Cubic MnRh2Sb from first principles

This crystal was modelled from MnCo2Sn (Fm-3m) by replacing Sn by Sb, then replacing Co by Rh.

We optimised the atoms and lattice with plane-wave r2SCAN in our DFT code, keeping the symmetry. For comparison we relaxed it with the hybrid HSE06 (our DFT code) and PBEsol (our DFT code).

Computing times, on virtual CPUs of a shared AMD EPYC server
Method | k-points | One run
r2SCAN (our DFT code) | 11×11×11 | 83 s on 1 CPU
r2SCAN (VASP) | 11×11×11 | not given
PBEsol (our DFT code) | 11×11×11 | 44 s on 1 CPU
TM (VASP) | 11×11×11 | not given
r2SCAN (our DFT code, second run) | 11×11×11 | 26 s on 1 CPU
HSE06 (our DFT code) | 9×9×9 | 41 s on 8 CPUs
PBEsol+DMFT (w2dynamics) | 16×16×16 | not given
One run is the wall time to compute the 4-atom cell from scratch, at fixed geometry with those k-points, plus any analysis of its bands, orbitals and charges, which differs between methods. DMFT's k-points and times are for primitive cells, which can have fewer atoms, and one run covers its bands and all the iterations of its loop.

A machine-learned potential finds that this structure, once disturbed, distorts and gains at least 53 meV per atom. r2SCAN tends to overstate a metal's moments. The formation energy's elemental references include antiferromagnetic fcc Mn. HSE06 tends to make a metal's bands too wide and its moments too large, so a GGA is often nearer to measurement. The density of states is a broadened average over interpolated bands, and can be 20% or more from the value at the Fermi level itself. Bulk MnRh2Sb was computed with parallel spins. At its relaxed geometry under PBEsol, the lower of two antiparallel starts ends about 35 meV per magnetic atom higher, and no other order was tried.

data_MnRh2Sb
_symmetry_space_group_name_H-M 'Fm-3m'
_symmetry_Int_Tables_number 225
_cell_length_a 6.281
_cell_length_b 6.281
_cell_length_c 6.281
_cell_angle_alpha 90
_cell_angle_beta 90
_cell_angle_gamma 90
loop_
_atom_site_label
_atom_site_fract_x
_atom_site_fract_y
_atom_site_fract_z
Mn1 0 0 0
Rh1 0.25 0.25 0.25
Sb1 0 0 0.5

At 0 K, r2SCAN finds no imaginary vibration at the zone centre, though PBEsol finds it unstable against strain.

Property | Method and value
Formation energy (eV/atom) | r2SCAN gives −0.473, HSE06 gives −0.718, PBEsol gives −0.256
Spin moment per atom (μB) | r2SCAN gives 1.38, HSE06 gives 1.50, PBEsol gives 1.18
Volume per atom (Å³) | r2SCAN gives 15.49, HSE06 gives 15.55, PBEsol gives 15.06
Density of states at E_F (states/eV per atom) | r2SCAN gives 0.71, HSE06 gives 0.19, PBEsol gives 0.99

It has no band gap in r2SCAN, and the states at the Fermi level are mainly Rh d. It has none in HSE06 either. Dynamical mean-field theory (PBEsol+DMFT in w2dynamics; U = 6 eV and J = 0.76 eV on Mn d; U = 4.5 eV and J = 0.67 eV on Rh d; a static U of 2 eV on Sb p) describes the paramagnet at 600 K. Such results depend on U and J, and some true Mott insulators stay metals. The paramagnet is a bad metal, in which d electrons of Mn scatter too strongly to form quasiparticles, so it has no mass enhancement. It has unscreened d moments of up to 3.9 μB.